Relaxed structures: Sc2WMo

In Sc2WMo, every Sc atom was replaced by Y, Zr or Lu. Each began in the structure of Sc2WMo, and the atoms and the lattice relaxed within its symmetry.

Sc2WMo (P4mm), relaxed in LDA (GPAW):
{"group": "P4mm", "cell": {"a": 3.159, "c": 7.376}, "sites": [["Mo", "1b", 0.5, 0.5, 0.7702], ["Sc", "1a", 0, 0, 0.0009], ["Sc", "1b", 0.5, 0.5, 0.343], ["W", "1a", 0, 0, 0.581]]}

Sc2WMo (P4mm), relaxed in r2SCAN+SOC (our DFT code):
{"group": "P4mm", "cell": {"a": 3.223, "c": 7.563}, "sites": [["Mo", "1b", 0.5, 0.5, 0.7676], ["Sc", "1a", 0, 0, 0.998], ["Sc", "1b", 0.5, 0.5, 0.3458], ["W", "1a", 0, 0, 0.5837]]}

Y2WMo (P4mm), relaxed in PBEsol (our DFT code):
{"group": "P4mm", "cell": {"a": 3.259, "c": 8.362}, "sites": [["Mo", "1b", 0.5, 0.5, 0.7536], ["W", "1a", 0, 0, 0.5969], ["Y", "1a", 0, 0, 0.9891], ["Y", "1b", 0.5, 0.5, 0.3555]]}

Y2WMo (P4mm), relaxed in LDA (GPAW):
{"group": "P4mm", "cell": {"a": 3.224, "c": 8.273}, "sites": [["Mo", "1b", 0.5, 0.5, 0.7542], ["W", "1a", 0, 0, 0.5964], ["Y", "1a", 0, 0, 0.99], ["Y", "1b", 0.5, 0.5, 0.3545]]}

Y2WMo (P4mm), relaxed in r2SCAN+SOC (our DFT code):
{"group": "P4mm", "cell": {"a": 3.296, "c": 8.527}, "sites": [["Mo", "1b", 0.5, 0.5, 0.7513], ["W", "1a", 0, 0, 0.5995], ["Y", "1a", 0, 0, 0.9858], ["Y", "1b", 0.5, 0.5, 0.3585]]}

Zr2WMo (P4mm), relaxed in LDA (GPAW):
{"group": "P4mm", "cell": {"a": 3.175, "c": 7.089}, "sites": [["Mo", "1b", 0.5, 0.5, 0.7754], ["W", "1a", 0, 0, 0.5754], ["Zr", "1a", 0, 0, 0.0257], ["Zr", "1b", 0.5, 0.5, 0.3185]]}

Zr2WMo (P4mm), relaxed in r2SCAN+SOC (our DFT code):
{"group": "P4mm", "cell": {"a": 3.222, "c": 7.335}, "sites": [["Mo", "1b", 0.5, 0.5, 0.772], ["W", "1a", 0, 0, 0.5796], ["Zr", "1a", 0, 0, 0.0218], ["Zr", "1b", 0.5, 0.5, 0.3217]]}

Lu2WMo (P4mm), relaxed in LDA (GPAW):
{"group": "P4mm", "cell": {"a": 3.202, "c": 7.795}, "sites": [["Lu", "1a", 0, 0, 0.9987], ["Lu", "1b", 0.5, 0.5, 0.3459], ["Mo", "1b", 0.5, 0.5, 0.7618], ["W", "1a", 0, 0, 0.5888]]}

Lu2WMo (P4mm), relaxed in r2SCAN+SOC (our DFT code):
{"group": "P4mm", "cell": {"a": 3.272, "c": 7.982}, "sites": [["Lu", "1a", 0, 0, 0.9945], ["Lu", "1b", 0.5, 0.5, 0.3499], ["Mo", "1b", 0.5, 0.5, 0.7598], ["W", "1a", 0, 0, 0.591]]}

Lu2WMo (P4mm), held on the lattice of Sc2WMo, relaxed in LDA (GPAW):
{"group": "P4mm", "cell": {"a": 3.159, "c": 7.377}, "sites": [["Lu", "1a", 0, 0, 0.0089], ["Lu", "1b", 0.5, 0.5, 0.3354], ["Mo", "1b", 0.5, 0.5, 0.768], ["W", "1a", 0, 0, 0.5828]]}

Lu2WMo (P4mm), held on the lattice of Sc2WMo, relaxed in r2SCAN+SOC (our DFT code):
{"group": "P4mm", "cell": {"a": 3.223, "c": 7.563}, "sites": [["Lu", "1a", 0, 0, 0.0039], ["Lu", "1b", 0.5, 0.5, 0.3399], ["Mo", "1b", 0.5, 0.5, 0.7657], ["W", "1a", 0, 0, 0.5856]]}
